Triclinic CdTaVO6 from first principles

This crystal was derived from CdV2O6 (C2/m) by replacing 50% of the V by Ta in an ordered pattern, then rearranging the Ta and V atoms into a pattern of space group P-1.

Method
VASP relaxed the cell in PBEsol, with PBE PAW potentials (O, V_sv, Cd, Ta_pv), a 520 eV cutoff, Gaussian smearing of 0.02 eV. That geometry also served for the hybrid HSEsol (VASP) and local-orbital PBE+U (SIESTA; U = 3.5 eV on V 3d).

Computing times, on virtual CPUs of a shared server
Method | k-points | One run
PBEsol (VASP) | 4×3×3 | not given
PBE+U (SIESTA) | 4×3×3 | 92 s on 4 CPUs
r2SCAN (VASP) | 4×3×3 | not given
HSEsol (VASP) | 2×2×2 | not given
One run is the wall time to compute the 18-atom cell from scratch, at fixed geometry with those k-points, plus any analysis of its bands, orbitals and charges, which differs between methods.

The HSEsol k-mesh misses a band edge, which was reached by a step of 0.12 eV along the PBEsol bands.

Structure
Triclinic, P-1 (No. 2), with a = 5.174 Å, b = 6.876 Å, c = 7.330 Å, α = 67.8°, β = 69.6°, γ = 80.8°
O 2i (0.335, 0.803, 0.340), 2i (0.199, 0.185, 0.168), 2i (0.061, 0.391, 0.734), 2i (0.566, 0.362, 0.229), 2i (0.759, 0.061, 0.074), 2i (0.264, 0.064, 0.558)
Ta 2i (0.049, 0.868, 0.227)
V 2i (0.456, 0.126, 0.279)
Cd 1c (0, 1/2, 0), 1h (1/2, 1/2, 1/2)

Properties
Property | Method and value
Band gap (eV) | PBEsol gives 2.29, HSEsol gives 3.68, PBE+U gives 2.59
Formation energy (eV/atom) | PBEsol gives −2.336
Volume per atom (Å³) | PBEsol gives 12.57

In PBEsol the gap is nearly direct in this ordered cell; the valence edge is mainly O p; the conduction edge is mainly V d.

Stability
At 0 K, the machine-learned potential PET-MAD-S 1.6+D3(BJ) finds no imaginary vibration in a supercell of 72 atoms. In PBEsol another ordering, of space group P-1, lies 4 meV/atom lower.